Relaxed structures: LiPSe2

In LiPSe2, every Li atom was replaced by Na or Ag. Each began in the structure of LiPSe2, and the atoms and the lattice relaxed within its symmetry.

LiPSe2 (C2/m), relaxed in r2SCAN (VASP):
{"group": "C2/m", "cell": {"a": 7.895, "b": 7.878, "c": 5.615, "beta": 96.5}, "sites": [["Li", "4g", 0, 0.2505, 0], ["P", "4i", 0.2047, 0, 0.5915], ["Se", "4h", 0, 0.219, 0.5], ["Se", "4i", 0.2479, 0.5, 0.0129]]}

NaPSe2 (C2/m), relaxed in PBE (VASP):
{"group": "C2/m", "cell": {"a": 8.697, "b": 8.519, "c": 6.174, "beta": 99.84}, "sites": [["Na", "4g", 0, 0.2486, 0], ["P", "4i", 0.1925, 0, 0.5919], ["Se", "4h", 0, 0.2, 0.5], ["Se", "4i", 0.2478, 0, 0.9574]]}

AgPSe2 (C2/m), relaxed in PBE (VASP):
{"group": "C2/m", "cell": {"a": 8.673, "b": 8.379, "c": 5.411, "beta": 97.04}, "sites": [["Ag", "4g", 0, 0.3008, 0], ["P", "4i", 0.1964, 0, 0.5604], ["Se", "4h", 0, 0.2029, 0.5], ["Se", "4i", 0.249, 0, 0.974]]}
